Relaxed structures: LaGaO3

One point defect at a time was put into LaGaO3: La vacancy; Ga-on-La antisite. The perfect cell has 30 atoms. Its lattice was held, and the atoms relaxed.

A neutral Ga-on-La antisite in LaGaO3 (R-3c), 30-atom cell, relaxed in PBEsol (VASP):
30
Lattice="2.7631 4.7858 0 2.7631 -4.7858 0 0 0 -13.274" pbc="T T T"
Ga 0.041 0.042 -13.27
O 2.464 -2.987 -12.321
O 1.742 -0.399 -12.238
La 2.836 1.638 -12.198
O 4.579 -0.945 -11.853
Ga 2.762 -1.557 -11.019
Ga 5.455 -0.097 -10.266
O 3.672 -3.18 -9.997
O 0.998 -1.718 -9.967
O 3.495 0.012 -9.858
Ga 2.706 1.553 -8.806
La 2.699 -1.602 -7.673
O 2.282 3.114 -7.719
O 1.605 0.473 -7.608
O 4.228 1.224 -7.601
Ga 5.465 -0.018 -6.723
O 3.922 -0.534 -5.565
O 1.141 -1.127 -5.503
La 2.713 1.578 -5.549
O 3.051 -3.25 -5.447
Ga 2.74 -1.598 -4.427
O 2.424 0.033 -3.352
La 5.513 0.019 -3.393
O 4.325 -2.046 -3.298
O 1.575 -2.643 -3.197
Ga 2.738 1.594 -2.205
La 2.717 -1.596 -1.168
O 1.132 1.052 -1.214
O 3.911 0.462 -1.013
O 3.028 3.123 -0.958
